Mo7Al (Fm-3m)

Mo7Al was modelled from Co7Al (Fm-3m) by replacing Co by Mo.

Method
Structure relaxed by PBEsol in the program GPAW. Relaxed separately: the machine-learned potential PET-OMat-S and r2SCAN (VASP).

Computing times, on virtual CPUs of a shared AMD EPYC server
Method | k-points | One run
PBEsol (GPAW) | 9×9×9 | 1.8 min on 6 CPUs
v2-sregTM (VASP) | 9×9×9 | not given
r2SCAN (VASP) | 9×9×9 | not given
PET-OMat-S | n/a | under 1 s on 1 CPU
One run is the wall time to compute the 8-atom cell from scratch, at fixed geometry with those k-points, plus any analysis of its bands, orbitals and charges, which differs between methods.

A machine-learned potential finds that this structure, once disturbed, distorts and gains at least 230 meV per atom. The density of states is a broadened average over interpolated bands, and can be 20% or more from the value at the Fermi level itself.

Properties
Property | PBEsol | PET-OMat-S | r2SCAN
Formation energy (eV/atom) | 0.246 | 0.234 | 0.268
Volume per atom (Å³) | 15.38 | 15.85 | 15.73
Density of states at E_F (states/eV per atom) | 1.03 | n/a | 0.93

It has no band gap in PBEsol, and the states at the Fermi level are mainly Mo d. The force field EAM disagrees on the volume per atom, giving 17.40 Å³.

Stability
At 0 K, PET-OMat-S finds it unstable against strain. In PBEsol it is unstable against its elements.

Structure
The crystal is cubic (Fm-3m). Its primitive cell in extended XYZ format, in Å:
8
Lattice="-2.7915 -2.7915 3.9478 -2.7915 2.7915 3.9478 -5.5831 0 0" pbc="T T T"
Al -5.583 0 3.948
Mo 0 0 0
Mo -1.396 -1.396 1.974
Mo -4.187 -1.396 1.974
Mo -4.187 1.396 1.974
Mo -1.396 1.396 1.974
Mo -2.792 0 3.948
Mo -2.792 0 0